Relaxed structures: MgGeO3

In MgGeO3, one Mg atom in 6 was replaced by Ta or Ir. All runs used one cell of 30 atoms, in which the atoms and the lattice relaxed.

Ta substituting for Mg in MgGeO3 (Cmcm), 1 in 6, spin-polarized, relaxed in r2SCAN (VASP):
30
Lattice="5.2991 5.3844 0.0235 -4.1426 4.3164 0.1495 -0.1044 0.1316 7.018" pbc="T T T"
Ge -1.334 4.693 0.21
O 1.163 1.322 0.401
O 3.708 6.398 0.4
O 1.259 6.5 0.482
O -1.136 3.38 1.753
O 2.368 4.186 1.763
Ta 2.715 7.46 1.753
Mg 0.792 2.89 1.869
Mg -0.136 7.337 1.879
O 1.234 8.867 1.862
O 1.344 6.5 2.93
O 1.014 1.337 3.095
O 3.691 6.336 3.077
Ge -1.422 4.96 3.589
Ge 2.225 5.011 3.584
Ge 1.06 9.697 3.742
O 1.045 3.745 3.909
O -2.568 3.396 4.016
O -0.208 8.378 4.095
O -0.297 0.918 5.274
O 2.002 5.877 5.288
Mg 1.059 2.487 5.425
Mg 3.25 7.391 5.392
O -1.346 5.722 5.519
Mg 0.214 7.003 5.578
O -2.721 3.423 6.749
O 3.701 4.178 6.671
O 0.616 3.962 6.784
Ge 2.052 5.072 7.027
Ge 5.096 5.515 7.01

Ta substituting for Mg in MgGeO3 (Cmcm), 1 in 6, spin-polarized, relaxed in PBEsol (VASP) (doubtful):
30
Lattice="5.2936 5.3797 0.0092 -4.1516 4.3257 0.0728 -0.0508 0.0604 6.9742" pbc="T T T"
Ge -1.319 4.734 0.151
O 1.152 1.319 0.385
O 3.701 6.386 0.407
O 1.26 6.507 0.472
O -1.127 3.39 1.749
O 2.37 4.164 1.746
Ta 2.71 7.468 1.742
Mg 0.797 2.848 1.796
Mg -0.146 7.307 1.819
O 1.222 8.864 1.791
O 1.335 6.496 2.93
O 1.073 1.319 3.089
O 3.701 6.347 3.068
Ge -1.365 4.877 3.436
Ge 2.209 4.973 3.53
Ge 5.206 5.354 3.537
O 0.925 3.768 3.835
O -2.569 3.335 3.887
O -0.247 8.347 3.958
O -0.251 0.857 5.234
O 2.042 5.819 5.238
Mg 1.119 2.413 5.304
Mg 3.297 7.336 5.272
O -1.267 5.641 5.35
Mg 0.271 6.943 5.425
O 3.777 4.099 6.61
O -2.649 3.349 6.665
O 0.707 3.87 6.713
Ge 2.115 5.008 6.968
Ge 5.151 5.426 6.952

Ir substituting for Mg in MgGeO3 (Cmcm), 1 in 6, spin-polarized, relaxed in r2SCAN (VASP):
30
Lattice="4.2159 4.7628 0.089 -4.2159 4.7628 0.089 0 0.1316 7.0624" pbc="T T T"
Ge 1.39 4.816 0.139
O -2.826 6.008 0.444
O -0.093 5.954 0.446
O 2.874 5.954 0.446
Mg -0.065 2.497 1.609
Mg -1.37 7.26 1.698
O 1.39 3.953 1.849
O -1.426 4.041 1.866
O -0.01 8.803 1.955
Ir 1.39 7.372 2.355
O -2.826 6.071 3.129
O 0.033 5.989 3.177
O 2.748 5.989 3.177
Ge -0.017 0.137 3.568
Ge 1.39 4.727 3.634
Ge -1.418 4.9 3.657
O -0.052 3.61 4.105
O 2.833 3.61 4.105
O -2.826 3.705 4.178
O -0.011 0.945 5.264
O -1.425 5.708 5.353
O 1.39 5.656 5.411
Mg -1.421 2.38 5.457
Mg 1.39 2.42 5.452
Mg -0.015 7.142 5.546
O -2.826 3.691 6.659
O -0.026 3.631 6.756
O 2.806 3.631 6.756
Ge -1.441 4.879 7.099
Ge 0.006 9.642 7.188

Ir substituting for Mg in MgGeO3 (Cmcm), 1 in 6, spin-polarized, relaxed in PBEsol (VASP):
30
Lattice="4.2331 4.7694 0.0687 -4.2331 4.7694 0.0687 0 0.1016 7.0666" pbc="T T T"
Ge 1.396 4.837 0.139
O -2.837 6.014 0.418
O -0.105 5.964 0.442
O 2.897 5.964 0.442
Mg -0.065 2.5 1.605
Mg -1.377 7.269 1.674
O -1.448 4.02 1.845
O 1.396 3.953 1.834
O 0.006 8.789 1.913
Ir 1.396 7.372 2.332
O -2.837 6.086 3.108
O 0.058 6.011 3.183
O 2.734 6.011 3.183
Ge -0.02 0.132 3.558
Ge 1.396 4.712 3.629
Ge -1.421 4.902 3.627
O -0.058 3.594 4.072
O 2.85 3.594 4.072
O -2.837 3.682 4.13
O -0.008 0.924 5.26
O -1.433 5.694 5.329
Mg -1.427 2.351 5.43
O 1.396 5.637 5.414
Mg 1.396 2.402 5.471
Mg -0.014 7.12 5.499
O -2.837 3.653 6.627
O -0.024 3.6 6.74
O 2.816 3.6 6.74
Ge -1.448 4.848 7.074
Ge 0.006 9.618 7.143
